EuIn2Al2 (Imm2)

EuIn2Al2 was modelled from BaIn2Al2 (Imm2; itself made from BaAl4 by substitution) by replacing Ba by Eu.

Method
PBEsol: plane-wave DFT (VASP), gave the structure
SevenNet-l3i5: machine-learned potential, relaxed for itself
LAK: meta-GGA DFT (VASP), at the PBEsol geometry

Computing times, on virtual CPUs of a shared server
Method | k-points | One run
PBEsol (VASP) | 8×8×8 | 3 min on 6 CPUs
LAK (VASP) | 8×8×8 | 7 min on 8 CPUs
SevenNet-l3i5 | n/a | under 1 s on 1 CPU
One run is the wall time to compute the 5-atom cell from scratch, at fixed geometry with those k-points, plus any analysis of its bands, orbitals and charges, which differs between methods.

The density of states is a broadened average over interpolated bands, and can be 20% or more from the value at the Fermi level itself. The orbitals' densities at the program's own Fermi level add up to more than the PBEsol density of states. Two such values in three are over 10% too low, and some by half. PBEsol: Without U the 4f levels lie too near the Fermi level. LAK: Without U the 4f levels lie too near the Fermi level. Bulk EuIn2Al2 was computed with parallel spins. At its relaxed geometry under PBEsol, one antiparallel start ends within 15 meV per magnetic atom, so the true order is left open.

Structure
The crystal is orthorhombic (Imm2). Its primitive cell in POSCAR format:
EuIn2Al2
1.0
-4.507 0 0
0 -4.5658 0
2.2535 2.2829 5.7536
Al In Eu
2 2 1
Direct
0.2572 0.7572 0.5143
0.3835 0.3835 0.7669
0.7549 0.2549 0.5097
0.609 0.609 0.2179
0.9956 0.9956 0.9911

Stability
At 0 K, SevenNet-l3i5 finds a vibration that is very soft or unstable.

Properties
Method | Formation energy (eV/atom) | Spin moment per atom (μB) | Volume per atom (Å³) | Density of states at E_F (states/eV per atom)
PBEsol | −0.249 | 1.39 | 23.68 | 0.38
SevenNet-l3i5 | −0.247 | n/a | 24.95 | n/a
LAK | n/a | 1.40 | n/a | 0.26

It has no band gap in PBEsol, and the states at the Fermi level are mainly Eu f.